Relaxed structures from a DFT study of interstitial N in Al2O3 (R-3c)

They can include metastable forms and reference structures, such as a clean host or a free molecule. Learned potentials proposed many of the starting structures, and made any amorphous part.

A periodic cell (Al76NO114, charge +1, atomic moments summing to 1.6 μB), relaxed in r2SCAN:
191
Lattice="7.1392 9.6176 4.3319 11.8987 -1.3739 -4.3319 -4.7595 10.9915 -4.3319" pbc="T T T"
O 7.867 8.14 -7.579
O 5.489 9.738 -7.585
O 8.056 10.999 -7.589
Al 7.135 9.636 -6.743
Al 7.151 6.923 -6.26
Al 4.761 10.994 -6.253
Al 9.508 10.999 -6.27
O 8.9 4.31 -5.35
O 11.025 5.525 -5.404
O 4.012 6.766 -5.407
O 8.806 6.789 -5.407
O 1.645 8.357 -5.413
O 6.404 8.39 -5.416
O 11.17 8.365 -5.42
O 3.834 9.622 -5.411
O 8.59 9.635 -5.419
O 1.65 10.883 -5.418
O 6.404 10.897 -5.422
O 11.161 10.88 -5.436
O 4.02 12.486 -5.431
O 8.777 12.484 -5.427
O 6.212 13.746 -5.417
O 10.971 13.739 -5.423
O 8.791 15.005 -5.413
O 6.219 5.652 -5.335
Al 11.919 4.122 -4.571
Al -0.003 8.244 -4.57
Al 4.756 8.254 -4.568
Al 9.515 8.272 -4.573
Al 2.38 12.362 -4.57
Al 7.13 12.374 -4.579
Al 11.892 12.355 -4.633
Al 9.524 16.482 -4.563
Al 7.286 4.439 -4.404
Al 11.895 1.38 -4.094
Al 4.754 5.53 -4.076
Al 9.631 5.551 -4.074
Al -2.381 9.624 -4.091
Al 2.379 9.618 -4.087
Al 7.126 9.624 -4.099
Al 11.888 9.601 -4.11
Al 4.758 13.744 -4.09
Al 9.495 13.75 -4.11
Al 11.9 17.866 -4.089
O 10.23 1.276 -3.265
O 7.858 2.903 -3.279
O 12.629 2.861 -3.254
O 5.726 4.166 -3.256
O 3.111 5.386 -3.251
O 12.83 8.243 -3.253
O 5.483 9.514 -3.251
O 10.24 9.511 -3.256
O -1.654 11.109 -3.256
O 3.108 11.106 -3.252
O 7.838 11.107 -3.255
O 12.606 11.098 -3.28
O 10.37 12.337 -3.289
O 0.921 12.37 -3.253
O -1.653 13.633 -3.258
O 3.107 13.63 -3.251
O 7.855 13.633 -3.252
O 12.575 13.631 -3.267
O 8.072 -0.019 -3.233
O 10.465 4.137 -3.231
O 12.639 5.388 -3.242
O 7.968 5.478 -3.158
O 0.73 6.983 -3.249
O 5.489 7.002 -3.221
O 10.279 7.018 -3.235
O 3.299 8.246 -3.247
O -1.457 8.252 -3.247
O 8.063 8.265 -3.243
O 0.729 9.512 -3.249
O 5.672 12.372 -3.249
O 5.483 15.226 -3.243
O 10.243 15.219 -3.245
O 14.996 15.213 -3.218
O 8.059 16.487 -3.242
O 12.821 16.496 -3.246
O 10.249 17.747 -3.246
Al 14.276 10.853 -2.491
Al 14.274 2.749 -2.417
Al 4.771 2.764 -2.414
Al 9.524 2.765 -2.408
Al -2.368 6.892 -2.391
Al 2.38 6.871 -2.407
Al 7.142 6.925 -2.364
Al 11.917 6.874 -2.395
Al -0.004 10.998 -2.417
Al 4.758 10.993 -2.412
Al 9.45 10.953 -2.414
Al 2.38 15.114 -2.408
Al 7.132 15.117 -2.404
Al 11.89 15.146 -2.393
Al 9.515 19.219 -2.393
Al 11.67 12.341 -2.03
Al 4.755 -0.001 -1.921
Al 2.383 4.121 -1.927
Al 7.138 4.13 -1.856
Al 11.903 4.128 -1.92
Al 4.754 8.248 -1.922
Al 9.527 8.245 -1.915
Al 14.285 8.191 -1.923
Al 0.016 8.259 -1.93
Al 2.382 12.362 -1.932
Al 7.128 12.375 -1.927
Al 16.652 12.386 -1.907
Al -0.002 16.491 -1.925
Al 4.758 16.487 -1.915
Al 9.506 16.488 -1.921
N 13.891 13.031 -1.485
O 4.034 1.493 -1.092
O 6.22 2.747 -1.086
O 1.456 2.751 -1.09
O -0.732 4.016 -1.079
O 4.041 4.016 -1.095
O 8.791 4.016 -1.072
O 1.661 5.605 -1.083
O 6.415 5.62 -1.065
O 11.172 5.613 -1.076
O 15.93 5.608 -1.077
O 3.839 6.87 -1.08
O 8.603 6.894 -1.052
O 13.356 6.853 -1.073
O 1.661 8.132 -1.087
O 6.404 8.142 -1.068
O 11.174 8.13 -1.077
O 15.932 8.134 -1.083
O 4.034 9.729 -1.09
O 8.771 9.724 -1.084
O 13.559 9.674 -1.091
O 1.461 10.991 -1.084
O 6.217 10.996 -1.081
O 10.926 10.962 -1.101
O 15.664 11.018 -1.08
O 13.253 11.976 -1.08
O 4.029 12.254 -1.082
O 8.783 12.258 -1.089
O 11.176 13.848 -1.096
O 1.649 13.85 -1.089
O 6.407 13.854 -1.078
O 3.833 15.11 -1.072
O 8.59 15.113 -1.081
O 1.648 16.374 -1.073
O 6.407 16.375 -1.073
O 4.029 17.971 -1.072
O 6.215 19.237 -1.079
Al 2.385 9.605 -0.253
Al 2.38 1.378 -0.249
Al 4.759 5.502 -0.235
Al 9.525 5.507 -0.229
Al 7.136 9.62 -0.232
Al 11.894 9.604 -0.245
Al 16.66 9.618 -0.246
Al 4.764 13.735 -0.242
Al 9.512 13.746 -0.238
Al 2.378 17.863 -0.237
Al 4.756 2.75 0.237
Al 2.386 6.866 0.242
Al 4.779 10.985 0.225
Al 9.509 10.992 0.241
Al 2.374 15.115 0.231
Al 7.132 15.117 0.248
Al 7.145 6.877 0.264
Al 11.897 6.868 0.253
Al 14.315 10.94 0.316
O 5.49 4.233 1.082
O 3.305 5.492 1.082
O 8.062 5.497 1.093
O 5.493 6.757 1.092
O 10.248 6.761 1.096
O 3.115 8.341 1.088
O 7.869 8.362 1.096
O 12.629 8.358 1.087
O 5.685 9.618 1.085
O 10.445 9.624 1.081
O 3.133 10.828 1.058
O 7.865 10.887 1.085
O 12.64 10.884 1.076
O 5.473 12.477 1.094
O 10.262 12.481 1.067
O 3.278 13.695 1.072
O 8.061 13.743 1.083
O 5.472 15.003 1.096
Al 4.768 8.241 1.928
Al 9.52 8.249 1.93
Al 7.134 12.373 1.923
Al 7.139 9.62 2.411
O 8.789 9.511 3.248
O 6.401 11.112 3.243
O 6.218 8.245 3.253

A periodic cell (Al32NO48, charge +2, atomic moments summing to 0.8 μB), relaxed in r2SCAN:
81
Lattice="-4.7595 -8.2436 0 -9.5189 0 0 -4.7595 -2.7479 -8.6638" pbc="T T T"
Al -14.298 -8.244 -8.411
Al -9.551 -8.245 -8.423
Al -11.91 -4.1 -8.43
Al -7.156 -4.118 -8.41
O -13.371 -9.62 -7.581
O -8.598 -9.582 -7.589
O -11.184 -8.365 -7.61
O -13.573 -6.741 -7.558
O -8.856 -6.747 -7.611
O -10.997 -5.47 -7.583
O -13.564 -4.19 -7.605
O -8.796 -4.234 -7.57
O -11.187 -2.611 -7.599
O -6.407 -2.632 -7.594
O -15.926 -8.301 -7.536
O -6.217 -5.515 -7.522
Al -11.891 -6.88 -6.798
Al -7.273 -6.85 -6.837
Al -9.528 -2.752 -6.757
Al -4.758 -2.71 -6.742
Al -16.654 -9.614 -6.279
Al -11.887 -9.643 -6.287
Al -9.53 -5.471 -6.262
Al -14.204 -5.389 -6.346
O -10.379 -6.896 -5.452
O -12.557 -5.585 -5.463
O -15.019 -9.77 -5.438
O -10.231 -9.725 -5.434
O -12.59 -8.157 -5.449
O -7.772 -8.086 -5.405
O -7.817 -5.642 -5.424
O -10.252 -4.018 -5.411
O -5.477 -4.023 -5.396
O -8.067 -2.752 -5.415
O -12.822 -2.731 -5.429
O -14.873 -6.767 -5.042
Al -14.164 -8.507 -4.573
Al -9.47 -8.272 -4.584
Al -11.906 -4.088 -4.565
Al -7.15 -4.112 -4.566
Al -11.706 -6.879 -4.188
Al -9.544 -2.826 -4.085
Al -4.773 -2.718 -4.097
Al -7.214 -6.869 -3.995
N -14.142 -6.187 -3.987
O -13.397 -7.15 -3.371
O -10.97 -8.257 -3.268
O -11.199 -5.383 -3.263
O -6.429 -2.851 -3.254
O -4.023 -1.238 -3.267
O -6.178 -8.24 -3.233
O -8.839 -6.979 -3.235
O -6.562 -5.342 -3.174
O -8.649 -4.13 -3.234
O -3.846 -4.018 -3.196
O -11.18 -2.851 -3.245
O -8.802 -1.331 -3.23
Al -9.565 -5.492 -2.383
Al -7.137 -1.371 -2.41
Al -2.404 -1.38 -2.4
Al -4.901 -5.248 -2.311
Al -9.541 -8.23 -1.918
Al -11.923 -4.096 -1.92
Al -7.249 -4.086 -1.906
Al -14.351 -8.297 -1.841
O -12.669 -8.327 -1.122
O -7.881 -8.345 -1.092
O -10.29 -6.744 -1.081
O -5.502 -6.726 -1.139
O -12.878 -5.471 -1.11
O -8.116 -5.478 -1.055
O -10.287 -4.231 -1.071
O -7.906 -2.61 -1.071
O -3.131 -2.624 -1.056
O -10.481 -1.398 -1.05
O -5.708 -1.351 -1.088
O -5.582 -4.172 -1.044
Al -11.935 -6.857 -0.27
Al -7.173 -6.858 -0.258
Al -9.545 -2.761 -0.257
Al -4.794 -2.708 -0.238

A periodic cell (Al32NO48, charge +2, net moment 1 μB), relaxed in HSE06:
81
Lattice="-4.7595 -8.2436 0 -9.5189 0 0 -4.7595 -2.7479 -8.6638" pbc="T T T"
Al -14.288 -8.258 -8.451
Al -11.849 -4.136 -8.46
Al -9.56 -8.203 -8.371
Al -7.16 -4.199 -8.401
O -8.662 -9.714 -7.663
O -13.578 -4.158 -7.691
O -6.292 -2.681 -7.691
O -13.345 -9.633 -7.597
O -15.948 -8.395 -7.615
O -13.557 -6.756 -7.596
O -8.791 -6.771 -7.577
O -10.982 -5.504 -7.589
O -6.211 -5.542 -7.565
O -8.797 -4.265 -7.608
O -11.162 -2.654 -7.599
O -11.193 -8.36 -7.538
Al -11.899 -6.863 -6.772
Al -7.141 -6.916 -6.767
Al -9.51 -2.788 -6.775
Al -4.75 -2.793 -6.601
Al -16.654 -9.678 -6.295
Al -11.871 -9.622 -6.263
Al -14.308 -5.551 -6.254
Al -9.509 -5.514 -6.268
O -15.023 -9.804 -5.491
O -12.589 -8.116 -5.459
O -8.019 -2.812 -5.538
O -10.239 -9.765 -5.407
O -7.848 -8.183 -5.434
O -15.195 -6.947 -5.449
O -10.412 -6.891 -5.428
O -12.644 -5.64 -5.412
O -7.846 -5.63 -5.438
O -5.47 -4.056 -5.413
O -10.247 -4.05 -5.422
O -12.817 -2.777 -5.413
Al -14.216 -8.39 -4.801
Al -9.484 -8.275 -4.58
Al -11.9 -4.15 -4.576
Al -7.134 -4.119 -4.593
Al -11.802 -6.9 -4.168
Al -7.156 -6.814 -4.165
Al -9.52 -2.818 -4.13
Al -4.755 -2.767 -4.028
O -8.687 -1.354 -3.53
O -10.98 -8.255 -3.266
O -6.129 -8.243 -3.3
O -13.777 -7.021 -3.289
O -8.761 -7.011 -3.276
O -11.193 -5.429 -3.262
O -8.596 -4.16 -3.282
O -11.164 -2.88 -3.253
O -6.413 -2.883 -3.262
O -6.414 -5.406 -3.244
O -3.841 -4.155 -3.241
O -3.994 -1.277 -3.249
N -14.492 -7.961 -2.607
Al -7.221 -1.373 -2.472
Al -9.514 -5.529 -2.435
Al -2.373 -1.45 -2.35
Al -4.818 -5.422 -2.329
Al -9.51 -8.279 -1.94
Al -11.908 -4.167 -1.934
Al -7.172 -4.104 -1.947
O -12.582 -8.353 -1.055
O -7.837 -8.376 -1.104
O -10.219 -6.782 -1.109
O -12.85 -5.53 -1.103
O -8.085 -5.479 -1.094
O -10.267 -4.281 -1.1
O -5.517 -4.206 -1.079
O -3.117 -2.679 -1.085
O -7.902 -2.626 -1.121
O -5.684 -1.391 -1.11
O -10.482 -1.467 -1.027
O -5.563 -6.634 -0.939
Al -14.309 -8.238 -0.611
Al -11.841 -6.861 -0.273
Al -9.522 -2.836 -0.255
Al -4.772 -2.745 -0.262
Al -7.229 -6.837 -0.237

A periodic cell (Al32NO48, charge +1, net moment 2 μB), relaxed in HSE06:
81
Lattice="-4.7595 -8.2436 0 -9.5189 0 0 -4.7595 -2.7479 -8.6638" pbc="T T T"
Al -14.468 -8 -8.592
Al -9.533 -8.256 -8.429
Al -11.906 -4.133 -8.439
Al -7.169 -4.135 -8.424
N -13.431 -10.041 -7.791
O -8.621 -9.629 -7.59
O -11.244 -8.414 -7.59
O -16.024 -8.318 -7.647
O -8.826 -6.795 -7.579
O -13.58 -6.67 -7.644
O -11.001 -5.52 -7.585
O -6.241 -5.491 -7.596
O -8.816 -4.32 -7.562
O -13.559 -4.215 -7.604
O -11.201 -2.657 -7.565
O -6.413 -2.639 -7.581
O -13.743 -8.986 -7.24
Al -11.942 -6.881 -6.757
Al -7.164 -6.87 -6.746
Al -4.746 -2.772 -6.749
Al -9.66 -2.993 -6.627
Al -16.688 -9.628 -6.26
Al -9.533 -5.604 -6.257
Al -14.304 -5.502 -6.278
Al -11.789 -9.651 -6.158
O -15.048 -9.803 -5.396
O -10.201 -9.749 -5.393
O -12.6 -8.167 -5.378
O -7.873 -8.148 -5.418
O -15.2 -6.904 -5.448
O -10.459 -6.926 -5.421
O -12.652 -5.64 -5.434
O -7.875 -5.638 -5.419
O -10.269 -4.118 -5.375
O -5.504 -4.022 -5.428
O -12.829 -2.779 -5.425
O -8.089 -2.758 -5.438
Al -14.29 -8.273 -4.582
Al -9.503 -8.255 -4.55
Al -11.936 -4.161 -4.577
Al -7.148 -4.144 -4.582
Al -11.909 -6.898 -4.095
Al -7.133 -6.888 -4.109
Al -4.761 -2.761 -4.089
Al -9.542 -2.751 -4.046
O -6.217 -8.255 -3.268
O -13.561 -6.997 -3.266
O -8.79 -6.993 -3.258
O -11.197 -5.402 -3.261
O -6.425 -5.398 -3.255
O -8.603 -4.131 -3.267
O -3.857 -4.136 -3.262
O -11.203 -2.871 -3.263
O -6.42 -2.869 -3.263
O -8.794 -1.273 -3.253
O -10.971 -8.251 -3.237
O -4.038 -1.271 -3.248
Al -9.533 -5.511 -2.483
Al -4.767 -5.509 -2.428
Al -7.134 -1.383 -2.41
Al -2.39 -1.38 -2.423
Al -14.268 -8.254 -1.958
Al -11.947 -4.111 -1.953
Al -9.535 -8.244 -1.922
Al -7.157 -4.125 -1.935
O -10.277 -4.134 -1.172
O -12.63 -8.361 -1.096
O -7.86 -8.365 -1.119
O -5.464 -6.766 -1.115
O -10.273 -6.715 -1.09
O -12.846 -5.495 -1.106
O -8.104 -5.497 -1.079
O -5.517 -4.257 -1.082
O -7.873 -2.625 -1.109
O -3.134 -2.64 -1.086
O -5.685 -1.374 -1.072
O -10.461 -1.347 -1.099
Al -7.066 -6.882 -0.357
Al -11.937 -6.872 -0.257
Al -9.52 -2.656 -0.263
Al -4.782 -2.772 -0.244

A periodic cell (Al32NO48, net moment 1 μB), relaxed in HSE06:
81
Lattice="-4.7595 -8.2436 0 -9.5189 0 0 -4.7595 -2.7479 -8.6638" pbc="T T T"
Al -9.506 -8.273 -8.411
Al -14.256 -8.246 -8.425
Al -11.872 -4.142 -8.395
Al -7.13 -4.143 -8.402
O -11.163 -2.576 -7.672
O -13.34 -9.622 -7.579
O -8.595 -9.631 -7.566
O -15.899 -8.367 -7.578
O -11.154 -8.383 -7.57
O -13.532 -6.768 -7.57
O -8.73 -6.801 -7.58
O -10.939 -5.581 -7.62
O -6.187 -5.511 -7.572
O -8.792 -4.254 -7.55
O -6.407 -2.656 -7.567
O -13.52 -4.24 -7.546
Al -9.521 -2.709 -6.79
Al -11.884 -6.895 -6.732
Al -7.063 -6.914 -6.724
Al -4.766 -2.756 -6.716
Al -9.397 -5.66 -6.279
Al -16.661 -9.646 -6.246
Al -11.895 -9.633 -6.241
Al -14.269 -5.517 -6.238
O -10.872 -3.874 -5.844
O -14.988 -9.776 -5.405
O -10.277 -9.734 -5.389
O -12.621 -8.16 -5.403
O -7.85 -8.167 -5.402
O -15.156 -6.922 -5.409
O -10.434 -6.93 -5.425
O -12.656 -5.651 -5.369
O -7.752 -5.686 -5.419
O -5.491 -4.031 -5.397
O -8.05 -2.768 -5.402
O -12.918 -2.703 -5.372
N -9.853 -4.319 -5.066
Al -14.258 -8.28 -4.563
Al -9.507 -8.264 -4.557
Al -7.124 -4.157 -4.552
Al -12.074 -4.106 -4.506
Al -11.894 -6.888 -4.081
Al -7.107 -6.897 -4.084
Al -4.804 -2.722 -4.073
Al -9.468 -2.768 -3.984
O -8.772 -6.984 -3.25
O -6.201 -8.271 -3.236
O -10.966 -8.25 -3.229
O -13.54 -7.004 -3.229
O -11.189 -5.388 -3.231
O -6.382 -5.411 -3.235
O -3.871 -4.113 -3.215
O -11.183 -2.872 -3.239
O -6.404 -2.862 -3.22
O -8.774 -1.275 -3.221
O -4.033 -1.261 -3.223
O -8.51 -4.127 -3.138
Al -9.502 -5.507 -2.398
Al -4.753 -5.525 -2.389
Al -7.122 -1.377 -2.372
Al -2.377 -1.383 -2.387
Al -14.266 -8.26 -1.91
Al -9.507 -8.247 -1.919
Al -11.88 -4.134 -1.894
Al -7.116 -4.14 -1.886
O -12.621 -8.372 -1.08
O -7.859 -8.372 -1.065
O -10.227 -6.752 -1.097
O -5.475 -6.783 -1.067
O -12.808 -5.511 -1.076
O -8.041 -5.518 -1.053
O -5.463 -4.265 -1.07
O -10.228 -4.239 -1.071
O -3.1 -2.652 -1.06
O -7.846 -2.64 -1.051
O -10.43 -1.392 -1.067
O -5.664 -1.381 -1.069
Al -11.885 -6.88 -0.252
Al -7.12 -6.887 -0.225
Al -9.494 -2.753 -0.217
Al -4.758 -2.767 -0.24

A periodic cell (Al32NO48, charge -2, net moment 1 μB), relaxed in HSE06:
81
Lattice="-4.7595 -8.2436 0 -9.5189 0 0 -4.7595 -2.7479 -8.6638" pbc="T T T"
Al -11.955 -4.129 -8.453
Al -14.377 -8.254 -8.419
Al -9.548 -8.292 -8.432
Al -7.203 -4.129 -8.436
O -8.623 -9.658 -7.607
O -13.384 -9.65 -7.553
O -16.002 -8.358 -7.564
O -8.85 -6.774 -7.602
O -11.053 -5.53 -7.613
O -6.31 -5.481 -7.571
O -8.864 -4.262 -7.597
O -13.598 -4.228 -7.6
O -11.218 -2.671 -7.578
O -6.461 -2.662 -7.601
O -11.091 -8.422 -7.461
O -13.725 -6.694 -7.435
Al -11.985 -6.922 -6.801
Al -9.566 -2.769 -6.758
Al -4.81 -2.762 -6.767
Al -7.204 -6.884 -6.734
Al -11.94 -9.652 -6.292
Al -16.712 -9.64 -6.298
Al -9.593 -5.527 -6.279
Al -14.356 -5.5 -6.213
O -7.934 -8.178 -5.464
O -10.532 -6.885 -5.452
O -5.536 -3.994 -5.457
O -15.061 -9.758 -5.427
O -10.297 -9.784 -5.417
O -12.697 -8.159 -5.438
O -15.287 -6.911 -5.418
O -12.693 -5.614 -5.401
O -7.939 -5.624 -5.437
O -10.302 -4.034 -5.434
O -12.864 -2.767 -5.43
O -8.11 -2.78 -5.42
Al -14.343 -8.266 -4.587
Al -9.591 -8.291 -4.633
Al -11.953 -4.138 -4.583
Al -7.175 -4.144 -4.571
Al -11.951 -6.894 -4.124
Al -7.202 -6.872 -4.076
Al -9.564 -2.778 -4.101
Al -4.814 -2.774 -4.097
O -8.93 -7.089 -3.457
O -6.293 -5.365 -3.464
O -11.064 -8.302 -3.303
O -6.279 -8.261 -3.252
O -13.593 -7.012 -3.262
O -11.225 -5.386 -3.295
O -8.652 -4.149 -3.262
O -3.865 -4.125 -3.261
O -11.213 -2.87 -3.267
O -6.47 -2.885 -3.258
O -8.858 -1.281 -3.269
O -4.086 -1.312 -3.256
Al -9.571 -5.628 -2.468
Al -4.796 -5.503 -2.44
Al -7.197 -1.405 -2.427
Al -2.443 -1.402 -2.409
Al -14.326 -8.262 -1.928
Al -9.585 -8.251 -1.926
O -7.809 -6.023 -1.896
Al -11.909 -4.151 -1.93
Al -7.242 -4.191 -1.869
O -12.675 -8.371 -1.105
O -7.911 -8.441 -1.086
O -5.502 -6.782 -1.079
N -10.223 -6.74 -1.097
O -12.87 -5.501 -1.102
O -5.526 -4.268 -1.12
O -10.287 -4.188 -1.084
O -3.155 -2.68 -1.096
O -7.937 -2.603 -1.111
O -10.488 -1.389 -1.092
O -5.739 -1.423 -1.105
Al -11.879 -6.88 -0.317
Al -7.239 -6.838 -0.33
O -7.943 -4.998 -0.346
Al -4.812 -2.785 -0.272
Al -9.575 -2.752 -0.218

A periodic cell (Al32NO48, charge +2, net moment 1 μB), relaxed in DD-RSH-CAM:
81
Lattice="-4.7595 -8.2436 0 -9.5189 0 0 -4.7595 -2.7479 -8.6638" pbc="T T T"
Al -14.291 -8.259 -8.458
Al -11.849 -4.131 -8.465
Al -9.565 -8.205 -8.363
Al -7.158 -4.202 -8.397
O -8.658 -9.711 -7.66
O -13.578 -4.156 -7.695
O -6.29 -2.683 -7.691
O -13.34 -9.629 -7.602
O -15.95 -8.398 -7.618
O -13.559 -6.755 -7.599
O -8.793 -6.774 -7.576
O -10.98 -5.503 -7.593
O -6.211 -5.546 -7.563
O -8.796 -4.269 -7.606
O -11.157 -2.654 -7.597
O -11.197 -8.356 -7.529
Al -11.903 -6.858 -6.777
Al -7.141 -6.919 -6.768
Al -9.503 -2.786 -6.777
Al -4.746 -2.794 -6.604
Al -16.647 -9.684 -6.297
Al -11.867 -9.619 -6.261
Al -14.313 -5.559 -6.252
Al -9.506 -5.515 -6.27
O -15.016 -9.802 -5.497
O -12.587 -8.111 -5.458
O -15.195 -6.953 -5.451
O -8.016 -2.811 -5.541
O -10.233 -9.767 -5.408
O -7.842 -8.185 -5.437
O -10.407 -6.892 -5.431
O -12.643 -5.644 -5.411
O -7.843 -5.632 -5.435
O -5.466 -4.055 -5.418
O -10.24 -4.046 -5.423
O -12.816 -2.78 -5.416
Al -14.208 -8.396 -4.793
Al -9.475 -8.277 -4.582
Al -11.896 -4.151 -4.579
Al -7.13 -4.116 -4.597
Al -11.777 -6.895 -4.183
Al -7.157 -6.81 -4.169
Al -9.52 -2.82 -4.127
Al -4.756 -2.768 -4.029
O -8.689 -1.364 -3.536
O -10.981 -8.254 -3.27
O -6.126 -8.24 -3.297
O -13.812 -7.031 -3.272
O -8.764 -7.014 -3.278
O -11.188 -5.426 -3.267
O -8.591 -4.16 -3.284
O -11.17 -2.882 -3.252
O -6.415 -2.886 -3.266
O -6.415 -5.405 -3.242
O -3.839 -4.152 -3.242
O -3.999 -1.278 -3.248
N -14.534 -7.934 -2.595
Al -7.23 -1.373 -2.484
Al -9.511 -5.529 -2.435
Al -4.818 -5.412 -2.324
Al -2.382 -1.457 -2.341
Al -9.513 -8.283 -1.939
Al -11.908 -4.171 -1.934
Al -7.172 -4.103 -1.95
O -7.838 -8.375 -1.108
O -10.221 -6.781 -1.114
O -12.851 -5.531 -1.105
O -8.088 -5.48 -1.094
O -10.265 -4.279 -1.1
O -5.515 -4.205 -1.08
O -3.116 -2.679 -1.085
O -7.902 -2.626 -1.128
O -5.685 -1.39 -1.106
O -12.588 -8.352 -1.043
O -10.489 -1.467 -1.013
O -5.561 -6.628 -0.915
Al -14.316 -8.238 -0.613
Al -11.84 -6.861 -0.272
Al -9.52 -2.834 -0.253
Al -4.772 -2.743 -0.263
Al -7.228 -6.836 -0.236

A periodic cell (Al32NO48, charge +1, net moment 2 μB), relaxed in DD-RSH-CAM:
81
Lattice="-4.7595 -8.2436 0 -9.5189 0 0 -4.7595 -2.7479 -8.6638" pbc="T T T"
Al -14.471 -7.994 -8.589
Al -9.531 -8.256 -8.43
Al -11.909 -4.132 -8.438
Al -7.167 -4.138 -8.422
N -13.447 -10.05 -7.797
O -8.618 -9.63 -7.589
O -11.245 -8.417 -7.59
O -16.023 -8.316 -7.645
O -8.83 -6.797 -7.577
O -13.588 -6.666 -7.641
O -11.002 -5.524 -7.589
O -6.241 -5.492 -7.59
O -8.819 -4.327 -7.562
O -13.563 -4.216 -7.606
O -11.204 -2.66 -7.561
O -6.417 -2.638 -7.577
O -13.727 -8.992 -7.274
Al -11.943 -6.879 -6.759
Al -4.746 -2.774 -6.75
Al -7.169 -6.872 -6.745
Al -9.662 -3 -6.626
Al -16.687 -9.633 -6.258
Al -9.533 -5.607 -6.26
Al -14.304 -5.501 -6.276
Al -11.782 -9.649 -6.15
O -15.041 -9.802 -5.4
O -10.2 -9.751 -5.387
O -12.603 -8.165 -5.382
O -7.871 -8.15 -5.417
O -15.205 -6.902 -5.448
O -10.458 -6.923 -5.419
O -12.65 -5.643 -5.435
O -7.876 -5.643 -5.417
O -10.272 -4.116 -5.381
O -5.505 -4.02 -5.427
O -12.833 -2.779 -5.424
O -8.086 -2.758 -5.437
Al -14.289 -8.268 -4.581
Al -11.937 -4.162 -4.577
Al -7.15 -4.144 -4.582
Al -9.501 -8.255 -4.548
Al -11.908 -6.9 -4.097
Al -7.132 -6.889 -4.11
Al -4.761 -2.762 -4.088
Al -9.541 -2.749 -4.046
O -6.214 -8.256 -3.27
O -13.559 -6.997 -3.265
O -8.792 -6.994 -3.259
O -11.195 -5.399 -3.265
O -6.426 -5.397 -3.258
O -8.603 -4.131 -3.266
O -3.853 -4.137 -3.261
O -11.2 -2.872 -3.261
O -6.421 -2.871 -3.26
O -8.796 -1.271 -3.253
O -10.969 -8.254 -3.236
O -4.039 -1.27 -3.248
Al -9.533 -5.512 -2.482
Al -4.767 -5.508 -2.426
Al -7.135 -1.382 -2.408
Al -2.39 -1.378 -2.422
Al -14.265 -8.253 -1.96
Al -11.946 -4.107 -1.954
Al -9.534 -8.244 -1.923
Al -7.154 -4.125 -1.934
O -10.281 -4.135 -1.163
O -12.628 -8.359 -1.095
O -7.856 -8.368 -1.121
O -5.465 -6.764 -1.117
O -10.274 -6.71 -1.089
O -12.848 -5.492 -1.105
O -8.103 -5.495 -1.082
O -5.515 -4.256 -1.08
O -7.873 -2.623 -1.108
O -3.133 -2.636 -1.085
O -5.688 -1.372 -1.071
O -10.459 -1.347 -1.102
Al -7.063 -6.882 -0.359
Al -11.937 -6.868 -0.257
Al -9.52 -2.652 -0.26
Al -4.782 -2.77 -0.244

A periodic cell (Al32NO48, net moment 1 μB), relaxed in DD-RSH-CAM:
81
Lattice="-4.7595 -8.2436 0 -9.5189 0 0 -4.7595 -2.7479 -8.6638" pbc="T T T"
Al -9.506 -8.275 -8.411
Al -14.256 -8.245 -8.423
Al -11.875 -4.141 -8.397
Al -7.13 -4.143 -8.403
O -11.172 -2.575 -7.669
O -13.341 -9.625 -7.579
O -8.595 -9.63 -7.565
O -15.9 -8.369 -7.578
O -11.156 -8.385 -7.571
O -13.533 -6.766 -7.571
O -8.734 -6.799 -7.575
O -10.937 -5.576 -7.615
O -6.184 -5.513 -7.573
O -8.793 -4.255 -7.551
O -6.408 -2.654 -7.568
O -13.523 -4.243 -7.549
Al -9.528 -2.705 -6.794
Al -11.883 -6.895 -6.734
Al -7.061 -6.916 -6.724
Al -4.768 -2.757 -6.716
Al -9.391 -5.666 -6.279
Al -16.665 -9.644 -6.244
Al -11.895 -9.633 -6.239
Al -14.269 -5.518 -6.239
O -10.858 -3.866 -5.817
O -14.987 -9.772 -5.408
O -10.275 -9.736 -5.389
O -12.619 -8.157 -5.403
O -7.85 -8.165 -5.401
O -15.159 -6.922 -5.41
O -10.434 -6.931 -5.427
O -12.658 -5.653 -5.371
O -7.749 -5.693 -5.419
O -5.491 -4.03 -5.398
O -8.049 -2.765 -5.401
O -12.924 -2.706 -5.376
N -9.841 -4.319 -5.068
Al -14.258 -8.277 -4.565
Al -9.509 -8.263 -4.556
Al -7.122 -4.159 -4.554
Al -12.082 -4.106 -4.513
Al -11.895 -6.885 -4.081
Al -7.108 -6.898 -4.084
Al -4.805 -2.721 -4.074
Al -9.462 -2.767 -3.981
O -6.199 -8.271 -3.236
O -10.964 -8.249 -3.229
O -13.542 -7.006 -3.229
O -8.773 -6.987 -3.248
O -11.19 -5.386 -3.233
O -6.381 -5.409 -3.237
O -3.868 -4.116 -3.222
O -11.182 -2.873 -3.239
O -6.402 -2.864 -3.221
O -8.776 -1.276 -3.221
O -4.035 -1.259 -3.224
O -8.503 -4.129 -3.133
Al -9.501 -5.509 -2.396
Al -4.754 -5.524 -2.39
Al -7.123 -1.376 -2.373
Al -2.377 -1.383 -2.388
Al -14.266 -8.259 -1.911
Al -9.507 -8.247 -1.92
Al -11.877 -4.135 -1.898
Al -7.117 -4.14 -1.885
O -12.62 -8.373 -1.083
O -7.857 -8.374 -1.065
O -10.224 -6.751 -1.094
O -5.474 -6.78 -1.067
O -12.81 -5.51 -1.076
O -8.044 -5.519 -1.051
O -5.461 -4.266 -1.07
O -10.227 -4.243 -1.07
O -3.1 -2.651 -1.061
O -7.845 -2.637 -1.051
O -10.432 -1.392 -1.068
O -5.669 -1.379 -1.069
Al -11.885 -6.882 -0.25
Al -7.121 -6.887 -0.224
Al -9.495 -2.754 -0.218
Al -4.762 -2.765 -0.24
